Relaxed structures: Sc3Co7Ga2

In Sc3Co7Ga2, one Co atom in 21 (6-fold site) was replaced by Fe or Ni. All runs used one cell of 36 atoms, in which the atoms and the lattice relaxed.

Sc3Co7Ga2 (C2/m), spin-polarized, relaxed in PBEsol:
{"group": "C2/m", "cell": {"a": 8.498, "b": 4.906, "c": 8.092, "beta": 110.49}, "sites": [["Co", "2d", 0, 0.5, 0.5], ["Co", "4i", 0.0874, 0.5, 0.256], ["Co", "8j", 0.1657, 0.2469, 0.7439], ["Ga", "4i", 0.1658, 0.5, 0.9973], ["Sc", "2a", 0, 0, 0], ["Sc", "4i", 0.1405, 0, 0.4215]]}

Fe substituting for Co (6-fold site) in Sc3Co7Ga2 (C2/m), 1 in 21, spin-polarized, relaxed in PBEsol:
{"group": "C2/m", "cell": {"a": 8.511, "b": 14.741, "c": 8.079, "beta": 110.56}, "sites": [["Co", "4h", 0, 0.3337, 0.5], ["Co", "4i", 0.0887, 0, 0.2575], ["Co", "8j", 0.0872, 0.3332, 0.2559], ["Co", "8j", 0.1655, 0.0848, 0.7421], ["Co", "8j", 0.1657, 0.4178, 0.7446], ["Co", "8j", 0.1659, 0.2491, 0.7439], ["Fe", "2c", 0, 0, 0.5], ["Ga", "4i", 0.1649, 0, 0.9955], ["Ga", "8j", 0.166, 0.3334, 0.9975], ["Sc", "2b", 0, 0.5, 0], ["Sc", "4g", 0, 0.1668, 0], ["Sc", "4i", 0.1398, 0.5, 0.4213], ["Sc", "8j", 0.1407, 0.167, 0.4213]]}

Fe substituting for Co (6-fold site) in Sc3Co7Ga2 (C2/m), 1 in 21, spin-polarized, relaxed in r2SCAN (doubtful):
{"group": "C2/m", "cell": {"a": 8.486, "b": 14.957, "c": 8.441, "beta": 110.69}, "sites": [["Co", "4h", 0, 0.334, 0.5], ["Co", "4i", 0.0913, 0, 0.2582], ["Co", "8j", 0.0905, 0.3332, 0.255], ["Co", "8j", 0.1606, 0.4167, 0.7449], ["Co", "8j", 0.162, 0.2499, 0.7449], ["Co", "8j", 0.1651, 0.0838, 0.7453], ["Fe", "2c", 0, 0, 0.5], ["Ga", "4i", 0.165, 0, 0.0009], ["Ga", "8j", 0.1666, 0.3333, 0.0001], ["Sc", "2b", 0, 0.5, 0], ["Sc", "4g", 0, 0.1669, 0], ["Sc", "4i", 0.1389, 0.5, 0.4229], ["Sc", "8j", 0.1402, 0.1672, 0.4217]]}

Ni substituting for Co (6-fold site) in Sc3Co7Ga2 (C2/m), 1 in 21, spin-polarized, relaxed in PBEsol:
{"group": "C2/m", "cell": {"a": 8.493, "b": 14.709, "c": 8.106, "beta": 110.44}, "sites": [["Co", "4h", 0, 0.3332, 0.5], ["Co", "4i", 0.0865, 0, 0.2534], ["Co", "8j", 0.0877, 0.3333, 0.2562], ["Co", "8j", 0.1656, 0.4177, 0.7434], ["Co", "8j", 0.1657, 0.2488, 0.7438], ["Co", "8j", 0.1669, 0.0845, 0.7467], ["Ga", "4i", 0.167, 0, 0.9984], ["Ga", "8j", 0.1651, 0.333, 0.9965], ["Ni", "2c", 0, 0, 0.5], ["Sc", "2b", 0, 0.5, 0], ["Sc", "4g", 0, 0.1661, 0], ["Sc", "4i", 0.1408, 0.5, 0.4212], ["Sc", "8j", 0.1402, 0.1665, 0.4212]]}

Ni substituting for Co (6-fold site) in Sc3Co7Ga2 (C2/m), 1 in 21, spin-polarized, relaxed in r2SCAN (doubtful):
{"group": "C2/m", "cell": {"a": 8.514, "b": 14.746, "c": 8.448, "beta": 109.56}, "sites": [["Co", "4h", 0, 0.3334, 0.5], ["Co", "4i", 0.083, 0, 0.2507], ["Co", "8j", 0.0866, 0.333, 0.2556], ["Co", "8j", 0.1653, 0.4171, 0.7438], ["Co", "8j", 0.1659, 0.249, 0.7445], ["Co", "8j", 0.1669, 0.0835, 0.7495], ["Ga", "4i", 0.1701, 0, 0.0032], ["Ga", "8j", 0.1652, 0.3323, 0.9987], ["Ni", "2c", 0, 0, 0.5], ["Sc", "2b", 0, 0.5, 0], ["Sc", "4g", 0, 0.1652, 0], ["Sc", "4i", 0.1428, 0.5, 0.4221], ["Sc", "8j", 0.1399, 0.1657, 0.4224]]}
